Trigonal Mo2SnGe from first principles

This crystal was built from Mo2GaC (R3m) by replacing Ga by Sn, then replacing C by Ge.

The geometry is from r2SCAN (VASP, 520 eV cutoff) under symmetry constraints. Single-point runs followed with RPA@r2SCAN (VASP). Values from PBEsol (Quantum ESPRESSO) and the machine-learned potential PET-OMat-S follow a separate relaxation.

Computing times, on virtual CPUs of a shared Intel Xeon server
Method | k-points | One run
r2SCAN (VASP) | 14×14×14 | not given
PBEsol (Quantum ESPRESSO) | 14×14×14 | 4.4 min on 8 CPUs
r2SCAN+rVV10 (VASP) | 14×14×14 | not given
RPA@r2SCAN (VASP) | n/a | not given
PET-OMat-S | n/a | under 1 s on 1 CPU
One run is the wall time to compute the 4-atom cell from scratch, at fixed geometry with those k-points, plus any analysis of its bands, orbitals and charges, which differs between methods. The RPA's time for a cell covers about twenty starts of its program, on the primitive cell and several k-meshes, which count as one run.

The cell's proportions changed by 25% as it relaxed. The RPA's numerical error is about 5 meV per atom in a crystal with a clear gap and 15 in one without, or at times three times that, so it doesn't resolve smaller differences. The Fermi velocity is from interpolated bands, which at times puts it 10 to 20% too low. The density of states is a broadened average over interpolated bands, and can be 20% or more from the value at the Fermi level itself.

The crystal is trigonal (R3m). Its primitive cell in POSCAR format:
Mo2SnGe
1.0
3.0957 0 0
-1.5479 -2.681 0
0 1.7873 -8.2478
Ge Sn Mo
1 1 2
Direct
0.6068 0.2136 0.8204
0.4399 0.8798 0.3197
0.0178 0.0356 0.0535
0.1958 0.3915 0.5873

Formation energy (eV/atom): r2SCAN gives 0.336, PBEsol gives 0.216, RPA@r2SCAN gives 0.225, PET-OMat-S gives 0.267
Volume per atom (Å³): r2SCAN gives 17.11, PBEsol gives 16.79, PET-OMat-S gives 17.40
Bulk modulus (GPa): PET-OMat-S gives 153
Density of states at E_F (states/eV per atom): r2SCAN gives 0.75, PBEsol gives 0.80
Mean Fermi velocity (10⁵ m/s): r2SCAN gives 3.9, PBEsol gives 3.7

It has no band gap in r2SCAN, and the states at the Fermi level are mainly Mo d.

At 0 K, PET-OMat-S finds no imaginary vibration in a supercell of 64 atoms. In r2SCAN it is unstable against its elements.